Relaxed structures: HfSe2

Hydrostatic pressure was applied to HfSe2. The atoms and the lattice relaxed at each pressure.

HfSe2 (P-3m1), relaxed in LDA+SOC (VASP):
{"group": "P-3m1", "cell": {"a": 3.663, "c": 5.995}, "sites": [["Hf", "1a", 0, 0, 0], ["Se", "2d", "1/3", "2/3", 0.2628]]}

HfSe2 (P-3m1), at 1.5 GPa, relaxed in r2SCAN+D3(BJ) (VASP):
{"group": "P-3m1", "cell": {"a": 3.717, "c": 6.03}, "sites": [["Hf", "1a", 0, 0, 0], ["Se", "2d", "1/3", "2/3", 0.2583]]}

HfSe2 (P-3m1), at 1.5 GPa, relaxed in rev-vdW-DF2 (Quantum ESPRESSO):
{"group": "P-3m1", "cell": {"a": 3.715, "c": 6.024}, "sites": [["Hf", "1a", 0, 0, 0], ["Se", "2d", "1/3", "2/3", 0.2613]]}

HfSe2 (P-3m1), at 1.5 GPa, relaxed in LDA+SOC (VASP):
{"group": "P-3m1", "cell": {"a": 3.632, "c": 5.87}, "sites": [["Hf", "1a", 0, 0, 0], ["Se", "2d", "1/3", "2/3", 0.2697]]}

HfSe2 (P-3m1), at 1.5 GPa, relaxed in SCAN+rVV10 (VASP):
{"group": "P-3m1", "cell": {"a": 3.709, "c": 6.044}, "sites": [["Hf", "1a", 0, 0, 0], ["Se", "2d", "1/3", "2/3", 0.2575]]}

HfSe2 (P-3m1), at 1.5 GPa, relaxed in HSE06+D3(BJ) (VASP):
{"group": "P-3m1", "cell": {"a": 3.661, "c": 5.856}, "sites": [["Hf", "1a", 0, 0, 0], ["Se", "2d", "1/3", "2/3", 0.2678]]}

HfSe2 (P-3m1), at 3 GPa, relaxed in rev-vdW-DF2 (Quantum ESPRESSO):
{"group": "P-3m1", "cell": {"a": 3.688, "c": 5.916}, "sites": [["Hf", "1a", 0, 0, 0], ["Se", "2d", "1/3", "2/3", 0.2668]]}

HfSe2 (P-3m1), at 3 GPa, relaxed in LDA+SOC (VASP):
{"group": "P-3m1", "cell": {"a": 3.605, "c": 5.788}, "sites": [["Hf", "1a", 0, 0, 0], ["Se", "2d", "1/3", "2/3", 0.2746]]}

HfSe2 (P-3m1), at 6 GPa, relaxed in r2SCAN+D3(BJ) (VASP):
{"group": "P-3m1", "cell": {"a": 3.648, "c": 5.783}, "sites": [["Hf", "1a", 0, 0, 0], ["Se", "2d", "1/3", "2/3", 0.2709]]}

HfSe2 (P-3m1), at 6 GPa, relaxed in rev-vdW-DF2 (Quantum ESPRESSO):
{"group": "P-3m1", "cell": {"a": 3.64, "c": 5.774}, "sites": [["Hf", "1a", 0, 0, 0], ["Se", "2d", "1/3", "2/3", 0.2747]]}

HfSe2 (P-3m1), at 6 GPa, relaxed in LDA+SOC (VASP):
{"group": "P-3m1", "cell": {"a": 3.559, "c": 5.684}, "sites": [["Hf", "1a", 0, 0, 0], ["Se", "2d", "1/3", "2/3", 0.2812]]}

HfSe2 (P-3m1), at 6 GPa, relaxed in SCAN+rVV10 (VASP):
{"group": "P-3m1", "cell": {"a": 3.644, "c": 5.787}, "sites": [["Hf", "1a", 0, 0, 0], ["Se", "2d", "1/3", "2/3", 0.2702]]}

HfSe2 (P-3m1), at 6 GPa, relaxed in r2SCAN+rVV10 (VASP):
{"group": "P-3m1", "cell": {"a": 3.655, "c": 5.793}, "sites": [["Hf", "1a", 0, 0, 0], ["Se", "2d", "1/3", "2/3", 0.2708]]}

HfSe2 (P-3m1), at 6 GPa, relaxed in HSE06+D3(BJ) (VASP):
{"group": "P-3m1", "cell": {"a": 3.595, "c": 5.69}, "sites": [["Hf", "1a", 0, 0, 0], ["Se", "2d", "1/3", "2/3", 0.2771]]}
